Crystal record: Pd6In3HfGa2 (Cmmm)

This crystal was derived from Pd2InAl (P4/mmm) by replacing Al by Hf, then replacing 66.7% of the Hf by Ga in an ordered pattern.

Method
The geometry is from r2SCAN (500 eV cutoff) under symmetry constraints. Values from PBEsol and the machine-learned potential SevenNet-0 follow a separate relaxation.

Computing times, on virtual CPUs of a shared AMD EPYC server
Method | k-points | One run
r2SCAN | 7×5×7 | 1.9 min on 1 CPU
PBEsol | 7×5×7 | 50 s on 1 CPU
r2SCAN+SOC | 7×5×7 | 88 s on 4 CPUs
SevenNet-0 | n/a | under 1 s on 1 CPU
One run is the wall time to compute the 12-atom cell from scratch, at fixed geometry with those k-points, plus any analysis of its bands, orbitals and charges, which differs between methods.

The density of states is a broadened average over interpolated bands, and can be 20% or more from the value at the Fermi level itself.

Structure
data_Pd6In3HfGa2
_symmetry_space_group_name_H-M 'Cmmm'
_symmetry_Int_Tables_number 65
_cell_length_a 4.504
_cell_length_b 13.278
_cell_length_c 6.664
_cell_angle_alpha 90
_cell_angle_beta 90
_cell_angle_gamma 90
loop_
_atom_site_label
_atom_site_fract_x
_atom_site_fract_y
_atom_site_fract_z
Ga1 0 0.3381 0.5
Hf1 0 0 0.5
Pd1 0 0.1737 0.279
Pd2 0 0.5 0.2652
In1 0 0.335 0
In2 0 0 0

Properties
Formation energy (eV/atom): r2SCAN gives −0.627, PBEsol gives −0.616, SevenNet-0 gives −0.601
Volume per atom (Å³): r2SCAN gives 16.61, PBEsol gives 16.32, SevenNet-0 gives 17.15
Bulk modulus (GPa): PBEsol gives 146
Density of states within 0.4 eV of E_F (states/eV per atom): r2SCAN gives 0.32, PBEsol gives 0.34
Shear modulus (GPa): PBEsol gives 34
Debye temperature from elasticity (K): PBEsol gives 234

It has no band gap in r2SCAN.

Stability
At 0 K, r2SCAN finds no imaginary vibration at the zone centre, though SevenNet-0 finds almost no stiffness against one strain. Its r2SCAN energy of mixing from Pd2InHf and Pd2InGa in the P4/mmm structure is −22 meV/atom.